Monoclinic CaPb4Te2Se3 from first principles

CaPb4Te2Se3 was built from CaPb4S5 (I4/m) by replacing S by Te, then replacing 60% of the Te by Se in an ordered pattern.

HSE06: hybrid DFT (VASP), gave the structure
r2SCAN: meta-GGA DFT (VASP), relaxed for itself
PET-OMat-S: machine-learned potential, relaxed for itself

Computing times, on virtual CPUs of a shared Intel Xeon server
Method | k-points | One run
HSE06 (VASP) | 3×3×3 | not given
r2SCAN (VASP) | 5×5×5 | not given
GLLB-SC (GPAW) | 5×5×5 | 8 min on 2 CPUs
PET-OMat-S | n/a | under 1 s on 1 CPU
One run is the wall time to compute the 10-atom cell from scratch, at fixed geometry with those k-points, plus any analysis of its bands, orbitals and charges, which differs between methods. Semilocal runs correct the energies, forces and stresses of HSE06 (VASP) for a coarse k-mesh, and a single run's time leaves them out.

Spin-orbit coupling is left out of the properties listed below, though the crystal holds Pb and Te. The HSE06 k-mesh is coarse, which can put its gap about 0.05 eV off.

data_CaPb4Te2Se3
_symmetry_space_group_name_H-M 'Cm'
_symmetry_Int_Tables_number 8
_cell_length_a 14.053
_cell_length_b 6.291
_cell_length_c 9.924
_cell_angle_alpha 90
_cell_angle_beta 134.92
_cell_angle_gamma 90
loop_
_atom_site_label
_atom_site_fract_x
_atom_site_fract_y
_atom_site_fract_z
Te1 0.4954 0 0.9971
Te2 0.1026 0 0.3978
Se1 0.8963 0 0.601
Se2 0.2902 0 0.1927
Se3 0.7099 0 0.8125
Ca1 0.9951 0 0.9838
Pb1 0.1966 0 0.8111
Pb2 0.7989 0 0.1953
Pb3 0.6107 0 0.418
Pb4 0.4042 0 0.5907

Ca has 3 Se at 2.99 to 3.06 and 3 Te at 3.15 to 3.22 Å.

Band gap (eV): HSE06 gives 1.40, r2SCAN gives 1.27
Formation energy (eV/atom): HSE06 gives −0.830, r2SCAN gives −0.894, PET-OMat-S gives −0.756
Volume per atom (Å³): HSE06 gives 31.06, r2SCAN gives 31.22, PET-OMat-S gives 31.63

The tight-binding model GFN1-xTB disagrees on the volume per atom, giving 26.72 Å³. PBEsol in the program VASP disagrees on the band gap, giving 0.85 eV.

At 0 K, PET-OMat-S finds a vibration that is very soft or unstable. Its HSE06 energy of mixing from CaPb4Te5 and CaPb4Se5 in the I4/m structure is +22 meV/atom.